Relaxed structures: In5P2Sb3

In In5P2Sb3, every In atom was replaced by Al or Ga. Each began in the structure of In5P2Sb3, and the atoms and the lattice relaxed within its symmetry.

In5P2Sb3 (Imm2), relaxed in r2SCAN+D4:
{"group": "Imm2", "cell": {"a": 4.433, "b": 22.151, "c": 6.264}, "sites": [["In", "2b", 0, 0.5, 0.0202], ["In", "4d", 0, 0.1005, 0.9739], ["In", "4d", 0, 0.3107, 0.0159], ["P", "4d", 0, 0.4043, 0.2534], ["Sb", "2a", 0, 0, 0.2484], ["Sb", "4d", 0, 0.2009, 0.2475]]}

Ga5P2Sb3 (Imm2), relaxed in PBEsol:
{"group": "Imm2", "cell": {"a": 4.131, "b": 20.599, "c": 5.832}, "sites": [["Ga", "2b", 0, 0.5, 0.9774], ["Ga", "4d", 0, 0.1005, 0.0291], ["Ga", "4d", 0, 0.3114, 0.9825], ["P", "4d", 0, 0.4046, 0.7478], ["Sb", "2a", 0, 0, 0.7505], ["Sb", "4d", 0, 0.2009, 0.7516]]}

Ga5P2Sb3 (Imm2), relaxed in r2SCAN+D4:
{"group": "Imm2", "cell": {"a": 4.124, "b": 20.581, "c": 5.831}, "sites": [["Ga", "2b", 0, 0.5, 0.0226], ["Ga", "4d", 0, 0.1003, 0.971], ["Ga", "4d", 0, 0.3111, 0.0178], ["P", "4d", 0, 0.4044, 0.2516], ["Sb", "2a", 0, 0, 0.2494], ["Sb", "4d", 0, 0.2006, 0.2486]]}

Ga5P2Sb3 (Imm2), held on the lattice of In5P2Sb3, relaxed in r2SCAN:
{"group": "Imm2", "cell": {"a": 4.449, "b": 22.23, "c": 6.287}, "sites": [["Ga", "2b", 0, 0.5, 0.0212], ["Ga", "4d", 0, 0.0997, 0.9742], ["Ga", "4d", 0, 0.3107, 0.0162], ["P", "4d", 0, 0.4038, 0.2473], ["Sb", "2a", 0, 0, 0.25], ["Sb", "4d", 0, 0.1998, 0.2517]]}

Ga5P2Sb3 (Imm2), held on the lattice of In5P2Sb3, relaxed in PBEsol:
{"group": "Imm2", "cell": {"a": 4.425, "b": 22.111, "c": 6.251}, "sites": [["Ga", "2b", 0, 0.5, 0.0217], ["Ga", "4d", 0, 0.0997, 0.9734], ["Ga", "4d", 0, 0.3108, 0.0165], ["P", "4d", 0, 0.4039, 0.2478], ["Sb", "2a", 0, 0, 0.2503], ["Sb", "4d", 0, 0.1999, 0.2513]]}
